Relaxed structures: NiAl

In strained NiAl, one Ni atom in 16 was replaced by Cu or Pt. All runs used one cell of 32 atoms, in which the atoms and the lattice normal to the strained plane relaxed.

Cu substituting for Ni in NiAl (R-3m), under +1.6% of biaxial strain in the (0001) plane ({111} on the underlying cubic axes), 1 in 16, relaxed in PBE:
{"group": "R-3m", "cell": {"a": 11.098, "c": 11.667}, "sites": [["Al", "3a", 0, 0, 0], ["Al", "9e", 0, 0.5, 0], ["Al", "18f", 0, 0.25, 0], ["Al", "18h", 0.0844, 0.1688, 0.6698], ["Cu", "3b", 0, 0, 0.5], ["Ni", "9d", 0, 0.5, 0.5], ["Ni", "18g", 0, 0.2486, 0.5], ["Ni", "18h", 0.0836, 0.1672, 0.1661]]}

Pt substituting for Ni in NiAl (R-3m), under +1.6% of biaxial strain in the (0001) plane ({111} on the underlying cubic axes), 1 in 16, relaxed in PBE:
{"group": "R-3m", "cell": {"a": 11.098, "c": 11.688}, "sites": [["Al", "3a", 0, 0, 0], ["Al", "9e", 0, 0.5, 0], ["Al", "18f", 0, 0.249, 0], ["Al", "18h", 0.0849, 0.1699, 0.67], ["Ni", "9d", 0, 0.5, 0.5], ["Ni", "18g", 0, 0.2534, 0.5], ["Ni", "18h", 0.0833, 0.1666, 0.1665], ["Pt", "3b", 0, 0, 0.5]]}
